Relaxed structures: Pd2Si

In Pd2Si, every Pd atom was replaced by Ge, Ru or Ir. Each began in the structure of Pd2Si, and the atoms and the lattice relaxed within its symmetry.

Ge2Si (P-62m), unstable to distortion according to a learned potential, relaxed in PBEsol (our DFT code):
{"group": "P-62m", "cell": {"a": 7.104, "c": 3.603}, "sites": [["Ge", "3f", 0, 0.5907, 0], ["Ge", "3g", 0, 0.2715, 0.5], ["Si", "1a", 0, 0, 0], ["Si", "2d", "1/3", "2/3", 0.5]]}

Ge2Si (P-62m), unstable to distortion according to a learned potential, relaxed in r2SCAN (VASP):
{"group": "P-62m", "cell": {"a": 7.123, "c": 3.665}, "sites": [["Ge", "3f", 0, 0.5779, 0], ["Ge", "3g", 0, 0.272, 0.5], ["Si", "1a", 0, 0, 0], ["Si", "2d", "1/3", "2/3", 0.5]]}

Ir2Si (P-62m), unstable to distortion according to a learned potential, relaxed in PBEsol (our DFT code):
{"group": "P-62m", "cell": {"a": 6.164, "c": 3.767}, "sites": [["Ir", "3f", 0, 0.6059, 0], ["Ir", "3g", 0, 0.2632, 0.5], ["Si", "1a", 0, 0, 0], ["Si", "2d", "1/3", "2/3", 0.5]]}

Ru2Si (P-62m), held on the lattice of Pd2Si, spin-polarized, relaxed in r2SCAN (VASP) (doubtful):
{"group": "P-62m", "cell": {"a": 6.473, "c": 3.51}, "sites": [["Ru", "3f", 0, 0.6017, 0], ["Ru", "3g", 0, 0.2596, 0.5], ["Si", "1a", 0, 0, 0], ["Si", "2d", "1/3", "2/3", 0.5]]}
